Relaxed structures from a DFT study of Y on Ga's site in GaAs (F-43m)

They can include metastable forms and reference structures, such as a clean host or a free molecule. Learned potentials proposed many of the starting structures, and made any amorphous part.

A periodic cell (As27Ga26Y), relaxed in r2SCAN:
54
Lattice="-8.502 0 8.502 0 8.502 8.502 -8.502 8.502 0" pbc="T T T"
Ga -5.676 2.862 2.83
Ga -2.886 0.035 2.875
Ga -8.52 5.624 2.901
As -4.254 4.276 4.247
As -7.096 7.108 4.243
As -9.923 9.941 4.245
Ga -5.625 0.034 5.616
Ga -8.505 2.84 5.682
Ga -2.838 2.856 5.662
Ga -11.334 5.679 5.672
Ga -5.675 5.694 5.66
Ga -8.512 8.521 5.665
As -7.084 4.274 7.079
As -9.919 7.1 7.085
As -4.256 7.103 7.085
As -12.756 9.941 7.08
As -7.088 9.932 7.085
As -9.92 12.773 7.082
Ga -11.324 2.84 8.503
Ga -5.664 2.863 8.493
Ga -14.103 5.623 8.488
Ga -2.908 5.622 8.493
Ga -8.503 5.682 8.502
Ga -11.339 8.521 8.492
Ga -5.67 8.518 8.506
Ga -8.506 11.349 8.498
Y -8.434 16.733 8.567
As -9.925 4.273 9.921
As -12.759 7.107 9.911
As -7.084 7.098 9.918
As -9.918 9.932 9.916
As -4.257 9.944 9.919
As -12.781 12.731 9.919
As -7.094 12.78 9.911
As -15.509 10.041 9.993
As -10.153 15.392 10.126
Ga -8.508 2.863 11.338
Ga -11.341 5.695 11.331
Ga -5.671 5.678 11.332
Ga -8.497 8.517 11.334
Ga -11.334 11.346 11.334
Ga -14.147 8.547 11.358
As -15.586 12.732 12.724
As -9.917 7.104 12.751
As -12.737 9.937 12.769
As -7.087 9.942 12.75
As -9.922 12.723 12.794
As -12.752 15.601 12.753
Ga -8.507 5.623 14.096
Ga -11.332 8.537 14.175
Ga -14.171 11.347 14.172
As -15.375 15.391 15.355
As -9.939 9.974 15.572
As -12.712 12.721 15.587

A periodic cell (As27Ga26Y, charge +2), relaxed in r2SCAN:
54
Lattice="-8.502 0 8.502 0 8.502 8.502 -8.502 8.502 0" pbc="T T T"
Ga -5.716 3.02 2.789
Ga -2.99 0.314 2.966
Ga -8.579 5.68 3.003
As -4.259 4.345 4.243
As -7.1 7.123 4.285
As -9.913 10.02 4.337
Ga -5.528 0.308 5.515
Ga -2.803 3.025 5.699
Ga -11.298 5.634 5.708
Ga -5.713 5.677 5.692
Ga -8.521 8.525 5.698
As -7.106 4.209 7.089
As -9.912 7.082 7.093
As -4.306 7.125 7.079
As -12.664 10.021 7.095
As -7.111 9.975 7.088
As -9.859 12.969 7.146
Ga -14.005 5.682 8.429
Ga -5.774 2.731 8.505
Ga -8.513 5.632 8.492
Ga -11.305 8.526 8.486
Ga -5.724 8.525 8.498
Ga -8.515 11.411 8.491
Y -8.51 16.015 8.499
Ga -3.025 5.686 8.562
As -15.707 9.709 9.799
As -7.162 12.958 9.845
As -9.916 4.209 9.9
As -12.717 7.122 9.907
As -7.111 7.08 9.893
As -9.914 9.975 9.897
As -4.359 10.021 9.89
As -12.849 12.639 9.917
As -10.406 15.445 10.39
Ga -17 11.233 11.231
Ga -5.725 5.634 11.277
Ga -11.309 5.678 11.296
Ga -14.196 8.53 11.309
Ga -8.504 8.525 11.284
Ga -11.363 11.319 11.348
As -9.923 7.127 12.703
As -12.76 9.877 12.748
As -7.109 10.016 12.652
As -15.59 12.641 12.657
As -12.758 15.502 12.742
As -9.932 12.641 12.834
Ga -8.439 5.686 13.982
Ga -14.16 11.32 14.143
Ga -11.322 8.533 14.187
Ga -8.522 11.23 14.258
As -15.121 15.449 15.105
As -12.677 12.644 15.574
As -9.81 9.709 15.7
Ga -11.251 11.234 16.984

A periodic cell (As27Ga26Y, charge -2), relaxed in r2SCAN:
54
Lattice="-8.502 0 8.502 0 8.502 8.502 -8.502 8.502 0" pbc="T T T"
Ga -2.849 0.051 2.865
Ga -5.642 2.9 2.87
As -7.094 7.134 4.211
As -9.9 9.989 4.248
As -4.202 4.33 4.276
Ga -14.079 8.538 5.645
Ga -8.519 2.872 5.652
Ga -11.337 5.683 5.659
Ga -5.663 5.738 5.666
Ga -8.51 8.526 5.654
Ga -11.285 11.431 5.715
Ga -7.504 13.318 6.546
As -7.08 4.281 7.076
As -9.924 7.111 7.082
As -4.221 7.167 7.087
As -7.087 9.947 7.067
As -12.717 9.977 7.084
As -9.994 12.859 7.236
Y -0.971 7.299 7.313
Ga -5.834 2.686 8.509
Ga -11.314 2.898 8.489
Ga -8.508 5.688 8.51
Ga -11.323 8.544 8.523
Ga -5.678 8.557 8.505
Ga -8.456 11.414 8.504
Ga -14.033 5.693 8.559
Ga -11.582 14.087 8.701
As -15.888 9.681 9.627
As -7.112 7.147 9.928
As -9.884 9.958 9.931
As -4.244 9.98 9.924
As -12.964 12.652 9.949
As -9.909 4.293 9.962
As -12.681 7.13 9.986
As -7.05 12.82 9.959
As -10.05 15.552 9.998
Ga -14.311 8.591 11.148
Ga -16.902 11.247 11.206
Ga -5.738 5.68 11.336
Ga -11.364 11.347 11.295
Ga -8.549 14.195 11.35
Ga -11.233 5.788 11.435
Ga -8.538 8.533 11.403
As -12.872 9.956 12.608
As -15.643 12.76 12.655
As -9.939 12.754 12.736
As -12.756 15.596 12.719
As -7.052 9.954 12.768
As -9.784 7.084 12.917
Ga -11.391 8.706 13.958
Ga -14.205 11.376 14.087
As -9.941 10.005 15.558
As -12.743 12.746 15.56
As -15.314 15.699 15.678

A periodic cell (As27Ga26Y, charge -2, atomic moments summing to 1.1 μB), relaxed in r2SCAN:
54
Lattice="-8.502 0 8.502 0 8.502 8.502 -8.502 8.502 0" pbc="T T T"
Ga -5.787 8.364 2.702
Ga -0.132 2.826 2.905
As -4.249 4.262 4.247
As -7.121 7.051 4.277
As -9.998 9.864 4.266
Ga -5.654 5.692 5.679
Ga -8.524 8.475 5.674
Ga -11.332 11.333 5.666
As -7.086 4.247 7.042
As -12.725 9.87 7.004
As -9.936 7.031 7.063
As -4.211 7.102 7.091
As -7.103 9.914 7.074
As -9.919 12.789 7.078
Ga -5.657 2.772 8.368
Ga -8.503 5.628 8.494
Ga -11.319 8.477 8.473
Ga -5.674 8.491 8.488
Ga -8.511 11.357 8.49
Ga -11.285 14.205 8.537
Y -16.476 8.956 9.066
As -12.737 12.739 9.811
As -9.954 4.242 9.919
As -12.707 7.05 9.882
As -7.093 7.06 9.909
As -9.923 9.914 9.9
As -4.264 9.926 9.908
As -7.099 12.798 9.902
As -9.909 15.636 9.918
As -14.991 10.651 10.559
Ga -11.315 5.69 11.348
Ga -2.887 8.434 11.314
Ga -8.509 8.494 11.331
Ga -11.411 11.291 11.313
Ga -5.691 11.358 11.315
Ga -14.207 14.062 11.293
Ga -8.572 14.18 11.33
As -12.781 9.798 12.72
As -7.093 9.927 12.746
As -9.961 12.706 12.716
As -12.804 15.526 12.705
As -9.902 7.101 12.793
As -15.677 12.77 12.802
Ga -14.183 11.288 14.098
Ga -11.37 14.121 14.133
Ga -14.185 16.943 14.129
Ga -11.29 8.578 14.206
Ga -8.561 11.33 14.164
Ga -16.955 14.236 14.248
As -12.78 12.706 15.548
As -15.574 15.661 15.629
As -9.849 9.913 15.651
Ga -11.336 11.323 16.945
Ga -14.165 14.182 16.936

A periodic cell (As27Ga26Y, charge -4), relaxed in r2SCAN:
54
Lattice="-8.502 0 8.502 0 8.502 8.502 -8.502 8.502 0" pbc="T T T"
Ga -5.636 2.903 2.854
As -4.21 4.373 4.242
As -7.09 7.14 4.219
As -9.93 9.984 4.23
Ga -8.515 8.537 5.643
Ga -2.838 2.925 5.696
Ga -5.662 5.742 5.687
Ga -14.139 8.496 5.654
Ga -7.568 13.383 6.612
As -7.078 4.283 7.051
As -9.926 7.114 7.08
Y -1.213 7.219 7.119
As -7.073 9.926 7.074
As -12.763 9.966 7.056
As -4.261 7.087 7.159
As -10.076 12.826 7.241
Ga -11.276 2.856 8.435
Ga -5.851 2.7 8.515
Ga -8.506 5.667 8.505
Ga -14.083 5.763 8.514
Ga -5.655 8.508 8.5
Ga -11.334 8.571 8.508
Ga -8.441 11.452 8.455
Ga -11.654 14.056 8.747
As -15.892 9.711 9.673
As -9.95 4.3 9.941
As -7.089 7.13 9.905
As -9.863 9.971 9.9
As -4.243 9.984 9.895
As -10.037 15.548 9.915
As -12.702 7.169 9.964
As -12.963 12.581 10.015
As -7.056 12.846 9.953
Ga -8.423 2.798 11.221
Ga -14.272 8.651 11.201
Ga -5.752 5.653 11.349
Ga -8.521 8.53 11.348
Ga -2.849 8.516 11.317
Ga -11.33 11.314 11.337
Ga -8.565 14.23 11.334
Ga -11.223 5.84 11.399
As -12.766 9.943 12.707
As -7.059 9.956 12.739
As -15.651 12.767 12.722
As -12.768 15.596 12.713
As -9.617 7.001 12.775
As -9.914 12.76 12.75
Ga -11.206 8.73 14.031
Ga -14.184 11.373 14.106
Ga -8.519 11.34 14.173
Ga -11.345 14.182 14.156
As -12.744 12.765 15.58
As -15.46 15.759 15.701
As -9.623 10.029 15.823

A periodic cell (As27Ga26Y, charge -3, atomic moments summing to 0.6 μB), relaxed in r2SCAN:
54
Lattice="-8.502 0 8.502 0 8.502 8.502 -8.502 8.502 0" pbc="T T T"
Ga -2.849 0.027 2.842
Ga -5.643 2.906 2.859
As -7.092 7.134 4.212
As -9.911 9.982 4.239
As -4.204 4.349 4.26
Ga -8.503 2.871 5.671
Ga -2.811 2.918 5.703
Ga -11.34 5.681 5.658
Ga -5.658 5.745 5.677
Ga -14.113 8.507 5.656
Ga -8.508 8.529 5.65
Ga -7.546 13.339 6.578
As -7.067 4.291 7.071
As -9.924 7.113 7.082
As -4.244 7.148 7.11
As -7.075 9.931 7.076
As -12.742 9.969 7.07
Y -1.127 7.217 7.199
As -10.038 12.822 7.244
Ga -5.834 2.696 8.518
Ga -11.294 2.889 8.465
Ga -14.075 5.737 8.526
Ga -8.502 5.683 8.509
Ga -5.659 8.53 8.51
Ga -11.327 8.561 8.517
Ga -8.444 11.423 8.483
Ga -11.621 14.087 8.724
As -15.882 9.699 9.652
As -7.092 7.136 9.917
As -9.87 9.963 9.92
As -4.239 9.985 9.914
As -9.922 4.3 9.955
As -12.7 7.149 9.965
As -12.953 12.619 9.984
As -7.058 12.836 9.954
As -10.033 15.563 9.954
Ga -14.289 8.623 11.178
Ga -16.907 11.27 11.216
Ga -5.741 5.662 11.344
Ga -11.345 11.322 11.325
Ga -8.563 14.212 11.34
Ga -11.238 5.817 11.407
Ga -8.516 8.531 11.369
As -12.814 9.934 12.672
As -15.643 12.758 12.689
As -9.926 12.756 12.746
As -12.761 15.594 12.719
As -9.731 7.079 12.83
As -7.051 9.956 12.759
Ga -11.272 8.719 14.005
Ga -14.194 11.372 14.102
As -12.748 12.76 15.571
As -9.807 10.014 15.656
As -15.417 15.731 15.683

A periodic cell (As27Ga26Y, charge -1, atomic moments summing to 0.6 μB), relaxed in r2SCAN:
54
Lattice="-8.502 0 8.502 0 8.502 8.502 -8.502 8.502 0" pbc="T T T"
Ga -5.632 2.895 2.871
Ga -8.49 5.666 2.91
Ga -11.376 8.527 2.901
As -4.21 4.323 4.293
As -7.058 7.116 4.269
As -9.906 9.949 4.268
Ga -14.103 8.527 5.632
Ga -8.467 2.927 5.66
Ga -11.332 5.671 5.673
Ga -5.622 5.737 5.723
Ga -8.494 8.516 5.68
Ga -5.649 11.315 5.67
Ga -11.301 11.396 5.702
As -7.042 4.287 7.102
As -9.91 7.09 7.096
As -12.734 9.949 7.1
As -7.073 9.931 7.117
As -9.876 12.851 7.128
As -4.214 7.158 7.161
Y -0.909 7.599 7.598
Ga -11.345 2.925 8.537
Ga -14.095 5.666 8.517
Ga -8.489 5.67 8.516
Ga -11.323 8.516 8.513
Ga -14.328 11.182 8.527
Ga -8.473 11.376 8.531
Ga -5.652 8.52 8.566
Ga -11.48 14.096 8.676
As -15.858 9.649 9.649
As -12.734 7.118 9.949
As -7.073 7.094 9.932
As -9.886 9.932 9.933
As -12.867 12.606 9.932
As -7.057 12.801 9.948
As -9.904 4.286 9.964
As -4.232 9.969 9.954
As -10.038 15.496 10.128
Ga -14.29 8.583 11.217
Ga -16.978 11.186 11.18
Ga -14.183 14.135 11.323
Ga -11.282 5.738 11.386
Ga -8.436 8.522 11.353
Ga -11.334 11.315 11.355
As -15.574 12.61 12.642
As -12.794 9.89 12.713
As -12.766 15.574 12.741
As -9.839 7.159 12.792
As -7.048 9.969 12.775
As -9.919 12.748 12.757
Ga -16.826 14.098 14.031
Ga -11.321 8.665 14.185
As -15.381 15.501 15.478
As -9.915 10.181 15.59
As -12.751 12.748 15.588

A periodic cell (As27Ga26Y, charge +1, atomic moments summing to 0.7 μB), relaxed in r2SCAN:
54
Lattice="-8.502 0 8.502 0 8.502 8.502 -8.502 8.502 0" pbc="T T T"
Ga -5.691 2.915 2.813
Ga -2.926 0.135 2.908
Ga -8.544 5.626 2.944
As -4.263 4.297 4.239
As -7.106 7.118 4.247
As -9.92 9.971 4.27
Ga -5.593 0.136 5.579
Ga -8.506 2.773 5.744
Ga -2.835 2.906 5.664
Ga -11.319 5.68 5.687
Ga -5.692 5.69 5.657
Ga -8.518 8.531 5.672
As -7.093 4.264 7.082
As -9.914 7.106 7.09
As -4.283 7.105 7.079
As -7.096 9.948 7.083
As -12.73 9.973 7.083
As -9.913 12.821 7.089
Ga -11.261 2.774 8.501
Ga -5.685 2.85 8.493
Ga -14.06 5.627 8.463
Ga -2.95 5.636 8.49
Ga -8.505 5.677 8.499
Ga -11.331 8.532 8.487
Ga -5.689 8.522 8.499
Ga -8.518 11.368 8.486
Y -8.317 16.378 8.689
As -9.921 4.264 9.912
As -12.754 7.118 9.9
As -7.094 7.101 9.909
As -9.919 9.948 9.909
As -15.562 9.974 9.939
As -4.293 9.967 9.904
As -12.801 12.71 9.936
As -7.123 12.833 9.882
As -10.283 15.37 10.233
Ga -8.507 2.848 11.316
Ga -11.344 5.691 11.314
Ga -5.683 5.692 11.319
Ga -8.504 8.521 11.316
Ga -11.34 11.342 11.345
Ga -14.151 8.558 11.353
As -9.923 7.106 12.724
As -7.1 9.966 12.713
As -15.568 12.709 12.704
As -12.723 9.917 12.783
As -9.926 12.678 12.836
As -12.749 15.587 12.758
Ga -8.509 5.637 14.053
Ga -11.303 8.524 14.205
Ga -14.16 11.342 14.166
As -15.271 15.371 15.226
As -12.67 12.677 15.581
As -9.818 9.792 15.692

A periodic cell (As27Ga26Y, charge +1, atomic moments summing to 0.7 μB), relaxed in r2SCAN:
54
Lattice="-8.502 0 8.502 0 8.502 8.502 -8.502 8.502 0" pbc="T T T"
Y -8.158 7.842 0.322
Ga -2.953 0.103 2.874
As -4.297 4.29 4.202
As -7.14 7.114 4.199
As -9.954 9.956 4.231
Ga -5.623 0.109 5.548
Ga -2.87 2.89 5.625
Ga -5.726 5.687 5.621
Ga -8.547 8.527 5.638
As -7.122 4.25 7.049
As -4.307 7.1 7.039
As -12.766 9.961 7.048
As -9.95 12.8 7.048
As -9.941 7.092 7.06
As -7.119 9.933 7.053
Ga -2.968 5.636 8.449
Ga -8.549 11.358 8.449
Ga -5.688 2.868 8.465
Ga -8.527 5.669 8.473
Ga -11.361 8.527 8.453
Ga -5.709 8.511 8.471
As -7.155 12.827 9.843
As -9.948 4.248 9.878
As -12.797 7.112 9.861
As -7.114 7.089 9.887
As -9.946 9.935 9.88
As -15.549 10.032 9.946
As -4.311 9.954 9.876
As -12.798 12.712 9.909
As -10.288 15.396 10.146
Ga -8.534 2.859 11.307
Ga -11.376 5.683 11.276
Ga -5.702 5.676 11.298
Ga -8.53 8.511 11.291
Ga -14.16 8.577 11.34
Ga -11.36 11.327 11.327
Ga -5.721 11.409 11.279
Ga -8.607 14.117 11.41
As -9.958 7.098 12.694
As -7.124 9.954 12.688
As -15.592 12.704 12.699
As -12.767 15.568 12.737
As -12.714 9.889 12.785
As -9.936 12.649 12.823
Ga -8.547 5.631 14.026
Ga -14.173 11.322 14.141
Ga -11.277 8.521 14.225
Ga -11.339 14.155 14.164
Ga -8.535 11.226 14.254
As -15.338 15.379 15.202
As -12.676 12.642 15.566
As -9.756 9.699 15.744
Ga -14.084 14.111 16.9
Ga -11.244 11.22 16.967

A periodic cell (As27Ga26Y, charge +1, atomic moments summing to 0.7 μB), relaxed in r2SCAN:
54
Lattice="-8.502 0 8.502 0 8.502 8.502 -8.502 8.502 0" pbc="T T T"
Ga -5.693 2.921 2.812
Ga -2.933 0.152 2.911
Ga -8.536 5.625 2.951
As -4.262 4.299 4.24
As -7.106 7.11 4.258
As -9.922 9.974 4.278
Ga -5.59 0.152 5.572
Ga -2.832 2.921 5.669
Ga -11.328 5.682 5.678
Ga -5.695 5.682 5.665
Ga -8.521 8.526 5.673
As -7.103 4.253 7.078
As -9.921 7.102 7.085
As -4.29 7.109 7.078
As -12.723 9.975 7.083
As -7.102 9.953 7.078
As -9.905 12.839 7.099
Ga -5.72 2.81 8.489
Ga -14.054 5.626 8.473
Ga -2.971 5.633 8.498
Ga -8.513 5.671 8.492
Ga -11.33 8.527 8.485
Ga -5.698 8.526 8.496
Ga -8.517 11.369 8.489
Y -8.458 16.349 8.55
As -9.925 4.253 9.904
As -12.743 7.11 9.901
As -7.105 7.103 9.9
As -15.619 9.886 9.883
As -9.925 9.953 9.905
As -4.303 9.972 9.901
As -12.831 12.693 9.924
As -7.125 12.839 9.881
As -10.302 15.355 10.268
Ga -8.511 2.809 11.284
Ga -11.337 5.682 11.313
Ga -5.696 5.688 11.307
Ga -14.175 8.535 11.33
Ga -8.508 8.525 11.308
Ga -11.354 11.343 11.334
As -9.925 7.109 12.719
As -7.103 9.971 12.705
As -15.581 12.694 12.675
As -12.761 15.587 12.746
As -12.755 9.918 12.752
As -9.941 12.681 12.823
Ga -8.501 5.633 14.035
Ga -11.337 8.528 14.171
Ga -14.172 11.343 14.153
Ga -8.516 11.286 14.221
As -15.239 15.358 15.21
As -9.87 9.83 15.642
As -12.685 12.682 15.567
Ga -11.288 11.288 16.994

A periodic cell (As27Ga26Y), relaxed in r2SCAN:
54
Lattice="-8.502 0 8.502 0 8.502 8.502 -8.502 8.502 0" pbc="T T T"
Y -7.988 7.909 0.546
Ga -2.893 5.702 2.821
Ga -0.051 2.902 2.879
As -4.309 4.285 4.235
As -7.146 7.126 4.214
As -9.97 9.94 4.246
Ga -0.053 5.611 5.592
Ga -2.889 2.859 5.651
Ga -5.722 5.705 5.65
Ga -8.557 8.527 5.667
Ga -5.673 11.32 5.697
Ga -2.729 8.53 5.812
As -7.117 4.271 7.081
As -9.948 7.092 7.096
As -4.288 7.098 7.085
As -12.794 9.939 7.072
As -7.12 9.917 7.096
As -9.969 12.765 7.076
Ga -5.659 2.905 8.49
Ga -2.95 5.613 8.49
Ga -8.529 5.675 8.515
Ga -11.376 8.527 8.489
Ga -5.701 8.498 8.519
Ga -2.735 11.211 8.513
Ga -8.556 11.342 8.488
As -9.963 4.27 9.926
As -12.829 7.124 9.896
As -7.107 7.078 9.938
As -9.949 9.918 9.926
As -4.297 9.938 9.924
As -12.774 12.723 9.949
As -7.155 12.806 9.887
As -15.49 10.158 10.053
As -10.22 15.431 10.08
Ga -8.527 8.498 11.344
Ga -5.727 11.379 11.318
Ga -2.942 8.526 11.393
Ga -14.132 8.621 11.413
Ga -11.346 11.325 11.373
Ga -8.631 14.109 11.418
Ga -14.195 14.158 11.353
As -7.12 9.937 12.747
As -9.959 7.095 12.755
As -15.598 12.72 12.772
As -12.763 15.565 12.781
As -12.68 9.904 12.864
As -9.919 12.655 12.865
Ga -5.649 8.526 14.1
Ga -11.344 14.14 14.199
Ga -8.53 11.216 14.307
As -15.458 15.423 15.322
As -12.676 12.649 15.622
As -9.701 9.708 15.844
Ga -14.122 14.103 16.913

A periodic cell (As27Ga26Y), relaxed in r2SCAN:
54
Lattice="-8.502 0 8.502 0 8.502 8.502 -8.502 8.502 0" pbc="T T T"
Y -7.803 7.738 0.709
As -4.309 4.31 4.205
As -7.158 7.153 4.169
As -9.974 9.966 4.218
Ga -2.891 2.883 5.625
Ga -5.724 5.736 5.61
Ga -8.562 8.554 5.637
As -7.117 4.297 7.044
As -12.797 9.964 7.044
As -9.969 12.787 7.048
As -9.948 7.113 7.069
As -4.287 7.121 7.053
As -7.119 9.938 7.069
Ga -5.663 2.931 8.461
Ga -2.946 5.64 8.461
Ga -8.529 5.692 8.487
Ga -5.696 8.52 8.489
Ga -11.379 8.552 8.458
Ga -8.557 11.364 8.46
As -9.971 4.295 9.899
As -7.106 7.098 9.908
As -12.846 7.151 9.861
As -9.947 9.938 9.901
As -4.294 9.959 9.898
As -12.772 12.745 9.922
As -7.158 12.838 9.861
As -15.521 10.167 9.997
As -10.203 15.471 10.031
Ga -11.402 5.734 11.294
Ga -5.69 5.679 11.323
Ga -8.524 8.518 11.319
Ga -11.347 11.346 11.346
Ga -5.728 11.4 11.294
Ga -8.554 2.929 11.352
Ga -2.939 8.542 11.365
Ga -14.121 8.691 11.397
Ga -8.675 14.108 11.415
As -9.961 7.12 12.73
As -7.121 9.956 12.727
As -15.595 12.745 12.745
As -12.76 15.581 12.758
As -12.666 9.931 12.853
As -9.923 12.651 12.863
Ga -8.551 5.638 14.07
Ga -5.649 8.54 14.079
Ga -14.174 11.344 14.171
Ga -11.344 14.154 14.179
Ga -11.209 8.558 14.31
Ga -8.534 11.204 14.313
As -15.481 15.466 15.317
As -12.657 12.646 15.597
As -9.657 9.674 15.863
Ga -14.103 14.103 16.848
Ga -11.206 11.201 16.986

A periodic cell (As64Ga63Y), relaxed in r2SCAN:
128
Lattice="-11.336 0 11.336 0 11.336 11.336 -11.336 11.336 0" pbc="T T T"
Ga -5.651 5.647 0.011
Ga -2.831 5.665 2.834
Ga -5.669 8.499 2.832
Ga -11.331 14.205 2.875
As -7.086 7.084 4.249
As -9.92 9.915 4.247
As -4.251 4.25 4.251
As -12.753 12.748 4.253
Ga -11.325 5.647 5.685
Ga -5.668 5.667 5.668
Ga -14.165 8.491 5.677
Ga -8.504 8.499 5.666
Ga -2.831 8.499 5.669
Ga -17.002 11.332 5.67
Ga -11.337 11.329 5.668
Ga -5.66 11.32 5.676
Ga -14.171 14.165 5.667
Ga -8.498 14.16 5.674
Ga -11.341 16.989 5.662
As -7.085 4.25 7.085
As -9.915 7.083 7.088
As -4.249 7.083 7.086
As -12.751 9.915 7.088
As -7.088 9.912 7.089
As -15.585 12.75 7.086
As -9.92 12.746 7.086
As -12.756 15.58 7.086
Ga -11.329 19.778 8.447
Ga -14.165 5.663 8.507
Ga -8.502 5.664 8.504
Ga -16.994 8.491 8.507
Ga -11.335 8.497 8.504
Ga -5.668 8.499 8.504
Ga -14.169 11.332 8.503
Ga -8.502 11.332 8.505
Ga -17.004 14.165 8.5
Ga -11.335 14.165 8.502
Ga -5.666 14.158 8.506
Ga -14.17 17 8.502
Ga -8.499 16.991 8.505
As -9.916 4.246 9.92
As -12.749 7.08 9.923
As -7.085 7.081 9.918
As -15.584 9.915 9.921
As -9.918 9.915 9.921
As -4.249 9.913 9.921
As -18.418 12.748 9.918
As -7.083 12.745 9.924
As -12.752 12.75 9.92
As -15.585 15.58 9.915
As -9.92 15.581 9.923
As -12.751 18.416 9.92
Ga -11.333 5.662 11.338
Ga -5.674 5.654 11.33
Ga -14.168 8.497 11.337
Ga -8.501 8.496 11.336
Ga -17.004 11.329 11.335
Ga -11.335 11.332 11.337
Ga -5.666 11.327 11.34
Ga -19.796 14.205 11.34
Ga -14.17 14.165 11.336
Ga -8.5 14.164 11.338
Ga -2.859 14.19 11.335
Ga -11.335 16.999 11.337
Ga -14.224 19.778 11.341
Y -11.303 22.556 11.368
As -12.751 4.246 12.755
As -15.583 7.083 12.757
As -9.918 7.081 12.754
As -18.424 9.915 12.753
As -12.751 9.915 12.754
As -7.085 9.914 12.755
As -15.586 12.746 12.751
As -9.917 12.749 12.754
As -4.252 12.747 12.756
As -18.4 15.598 12.761
As -12.749 15.581 12.752
As -7.085 15.58 12.758
As -15.617 18.379 12.757
As -9.92 18.419 12.752
As -21.128 12.89 12.879
As -12.932 21.079 12.928
Ga -11.335 8.496 14.171
Ga -19.799 11.347 14.209
Ga -14.167 11.332 14.17
Ga -8.5 11.332 14.172
Ga -16.997 14.159 14.174
Ga -11.334 14.164 14.172
Ga -5.668 14.164 14.172
Ga -19.836 17.003 14.171
Ga -14.167 16.991 14.172
Ga -8.503 17.002 14.169
Ga -17.008 19.828 14.169
Ga -11.346 19.777 14.227
Ga -14.221 22.666 14.222
As -12.753 7.081 15.587
As -15.582 9.911 15.584
As -9.917 9.914 15.587
As -18.392 12.747 15.616
As -12.748 12.745 15.589
As -7.083 12.749 15.589
As -21.247 15.598 15.608
As -15.581 15.576 15.591
As -9.914 15.58 15.587
As -18.417 18.412 15.59
As -12.752 18.374 15.627
As -15.61 21.24 15.616
Ga -11.332 11.327 17.006
Ga -14.166 14.158 17.006
Ga -8.5 14.164 17.005
Ga -17 16.992 17.007
Ga -19.838 19.828 16.999
As -12.75 9.913 18.423
As -15.599 12.745 18.408
As -9.916 12.747 18.421
As -18.417 15.576 18.426
As -12.754 15.589 18.414
As -21.25 18.379 18.39
As -15.583 18.41 18.425
As -18.392 21.24 18.398
Ga -14.194 11.341 19.813
Ga -11.338 14.189 19.813
Ga -19.785 22.666 19.787
As -21.079 21.079 21.076
As -12.847 12.851 21.163
As -15.593 15.589 21.254
As -18.381 18.374 21.256
Ga -19.781 19.777 22.662

A periodic cell (As64Ga63Y, charge +1, atomic moments summing to 0.6 μB), relaxed in r2SCAN:
128
Lattice="-11.336 0 11.336 0 11.336 11.336 -11.336 11.336 0" pbc="T T T"
Ga -5.654 5.645 0.012
Ga -2.829 5.659 2.839
Ga -5.667 8.491 2.836
Ga -14.223 11.327 2.895
Ga -11.325 14.203 2.883
As -4.249 4.237 4.253
As -7.084 7.069 4.252
As -9.916 9.905 4.252
As -12.754 12.743 4.258
Ga -11.324 5.645 5.682
Ga -5.667 5.657 5.668
Ga -14.165 8.488 5.681
Ga -8.5 8.491 5.669
Ga -2.83 8.49 5.671
Ga -17 11.327 5.672
Ga -11.337 11.325 5.668
Ga -5.654 11.316 5.682
Ga -14.171 14.163 5.674
Ga -8.495 14.155 5.679
Ga -11.335 16.987 5.67
As -7.083 4.237 7.087
As -9.913 7.07 7.089
As -4.25 7.069 7.086
As -12.749 9.905 7.091
As -7.083 9.899 7.089
As -15.586 12.738 7.086
As -9.918 12.732 7.088
As -12.751 15.573 7.088
Ga -19.776 11.326 8.448
Ga -11.325 19.775 8.449
Ga -14.162 5.656 8.509
Ga -8.497 5.659 8.507
Ga -16.991 8.488 8.508
Ga -11.333 8.49 8.505
Ga -5.666 8.49 8.505
Ga -14.168 11.329 8.503
Ga -8.498 11.322 8.505
Ga -2.856 11.332 8.48
Ga -16.997 14.164 8.501
Ga -11.334 14.159 8.502
Ga -5.662 14.152 8.512
Ga -14.17 16.993 8.502
Ga -8.495 16.981 8.506
As -9.911 4.236 9.923
As -12.747 7.069 9.925
As -7.078 7.068 9.923
As -15.581 9.905 9.922
As -9.914 9.9 9.923
As -4.248 9.901 9.923
As -18.414 12.743 9.917
As -12.749 12.737 9.923
As -7.081 12.731 9.926
As -15.583 15.573 9.92
As -9.918 15.566 9.924
As -12.751 18.406 9.921
Ga -11.329 5.655 11.342
Ga -14.167 8.49 11.339
Ga -8.496 8.489 11.341
Ga -17.004 11.325 11.335
Ga -11.332 11.324 11.339
Ga -5.662 11.322 11.344
Ga -19.788 14.203 11.346
Ga -14.17 14.159 11.338
Ga -8.497 14.157 11.34
Ga -2.86 14.188 11.338
Ga -17.002 16.987 11.337
Ga -11.335 16.992 11.337
Ga -14.222 19.775 11.346
Y -11.299 22.571 11.372
As -12.749 4.237 12.761
As -15.583 7.07 12.759
As -9.914 7.069 12.758
As -18.42 9.905 12.756
As -12.748 9.9 12.757
As -7.082 9.902 12.759
As -15.584 12.732 12.754
As -9.915 12.734 12.757
As -4.251 12.74 12.762
As -18.39 15.593 12.765
As -12.748 15.566 12.754
As -7.084 15.571 12.758
As -15.613 18.37 12.766
As -9.919 18.41 12.753
As -21.112 12.89 12.895
As -12.927 21.083 12.925
Ga -11.331 8.489 14.176
Ga -19.79 11.341 14.218
Ga -14.167 11.322 14.174
Ga -8.496 11.325 14.175
Ga -16.993 14.155 14.176
Ga -11.332 14.157 14.174
Ga -5.67 14.16 14.176
Ga -19.833 16.994 14.175
Ga -14.166 16.981 14.177
Ga -8.501 16.994 14.171
Ga -17.007 19.823 14.175
Ga -11.347 19.777 14.227
As -12.749 7.069 15.594
As -15.582 9.899 15.589
As -9.913 9.902 15.59
As -18.384 12.738 15.624
As -12.745 12.73 15.591
As -7.079 12.736 15.593
As -21.243 15.593 15.618
As -15.579 15.563 15.596
As -9.914 15.57 15.588
As -18.414 18.399 15.593
As -12.754 18.367 15.627
As -15.612 21.229 15.622
Ga -11.328 11.321 17.01
Ga -14.16 14.152 17.009
Ga -8.496 14.16 17.002
Ga -16.996 16.985 17.011
Ga -19.832 19.824 17.001
As -12.748 9.901 18.424
As -15.595 12.736 18.413
As -9.91 12.739 18.421
As -18.411 15.563 18.429
As -12.749 15.583 18.412
As -21.242 18.37 18.394
As -15.58 18.399 18.428
As -18.385 21.229 18.395
Ga -11.335 14.188 19.813
As -21.081 21.083 21.081
As -12.851 12.849 21.159
As -15.596 15.583 21.258
As -18.381 18.367 21.254
Ga -19.781 19.777 22.661
